Relaxed structures: Au2GeSb

In Au2GeSb, every Ge atom was replaced by Si or Ga. Each began in the structure of Au2GeSb, and the atoms and the lattice relaxed within its symmetry.

Au2GeSb (R-3m), relaxed in PBEsol (our DFT code):
{"group": "R-3m", "cell": {"a": 3.952, "c": 18.295}, "sites": [["Au", "6c", 0, 0, 0.2596], ["Ge", "3a", 0, 0, 0], ["Sb", "3b", 0, 0, 0.5]]}

Au2GeSb (R-3m), relaxed in MS-B86bl (VASP):
{"group": "R-3m", "cell": {"a": 3.943, "c": 18.509}, "sites": [["Au", "6c", 0, 0, 0.2591], ["Ge", "3a", 0, 0, 0], ["Sb", "3b", 0, 0, 0.5]]}

Au2GeSb (R-3m), relaxed in HSE06 (our DFT code):
{"group": "R-3m", "cell": {"a": 3.992, "c": 18.343}, "sites": [["Au", "6c", 0, 0, 0.2594], ["Ge", "3a", 0, 0, 0], ["Sb", "3b", 0, 0, 0.5]]}

Au2SiSb (R-3m), relaxed in PBEsol (our DFT code):
{"group": "R-3m", "cell": {"a": 3.886, "c": 18.079}, "sites": [["Au", "6c", 0, 0, 0.2656], ["Sb", "3b", 0, 0, 0.5], ["Si", "3a", 0, 0, 0]]}

Au2SiSb (R-3m), relaxed in MS-B86bl (VASP):
{"group": "R-3m", "cell": {"a": 3.886, "c": 18.132}, "sites": [["Au", "6c", 0, 0, 0.2655], ["Sb", "3b", 0, 0, 0.5], ["Si", "3a", 0, 0, 0]]}

Au2SiSb (R-3m), relaxed in HSE06 (our DFT code):
{"group": "R-3m", "cell": {"a": 3.902, "c": 18.267}, "sites": [["Au", "6c", 0, 0, 0.2653], ["Sb", "3b", 0, 0, 0.5], ["Si", "3a", 0, 0, 0]]}

Au2GaSb (R-3m), unstable to distortion according to a learned potential, relaxed in r2SCAN (our DFT code):
{"group": "R-3m", "cell": {"a": 4.031, "c": 17.817}, "sites": [["Au", "6c", 0, 0, 0.2613], ["Ga", "3a", 0, 0, 0], ["Sb", "3b", 0, 0, 0.5]]}

Au2GaSb (R-3m), unstable to distortion according to a learned potential, relaxed in PBEsol (our DFT code):
{"group": "R-3m", "cell": {"a": 4.062, "c": 17.073}, "sites": [["Au", "6c", 0, 0, 0.2632], ["Ga", "3a", 0, 0, 0], ["Sb", "3b", 0, 0, 0.5]]}

Au2GaSb (R-3m), unstable to distortion according to a learned potential, relaxed in MS-B86bl (VASP):
{"group": "R-3m", "cell": {"a": 4.024, "c": 17.553}, "sites": [["Au", "6c", 0, 0, 0.2615], ["Ga", "3a", 0, 0, 0], ["Sb", "3b", 0, 0, 0.5]]}

Au2GaSb (R-3m), unstable to distortion according to a learned potential, relaxed in HSE06 (our DFT code):
{"group": "R-3m", "cell": {"a": 4.099, "c": 17.219}, "sites": [["Au", "6c", 0, 0, 0.2624], ["Ga", "3a", 0, 0, 0], ["Sb", "3b", 0, 0, 0.5]]}

Au2SiSb (R-3m), held on the lattice of Au2GeSb, relaxed in r2SCAN (our DFT code):
{"group": "R-3m", "cell": {"a": 3.965, "c": 18.611}, "sites": [["Au", "6c", 0, 0, 0.2649], ["Sb", "3b", 0, 0, 0.5], ["Si", "3a", 0, 0, 0]]}

Au2SiSb (R-3m), held on the lattice of Au2GeSb, relaxed in PBEsol (our DFT code):
{"group": "R-3m", "cell": {"a": 3.952, "c": 18.295}, "sites": [["Au", "6c", 0, 0, 0.266], ["Sb", "3b", 0, 0, 0.5], ["Si", "3a", 0, 0, 0]]}

Au2SiSb (R-3m), held on the lattice of Au2GeSb, relaxed in MS-B86bl (VASP):
{"group": "R-3m", "cell": {"a": 3.943, "c": 18.508}, "sites": [["Au", "6c", 0, 0, 0.2657], ["Sb", "3b", 0, 0, 0.5], ["Si", "3a", 0, 0, 0]]}

Au2SiSb (R-3m), held on the lattice of Au2GeSb, relaxed in HSE06 (our DFT code):
{"group": "R-3m", "cell": {"a": 3.992, "c": 18.338}, "sites": [["Au", "6c", 0, 0, 0.266], ["Sb", "3b", 0, 0, 0.5], ["Si", "3a", 0, 0, 0]]}
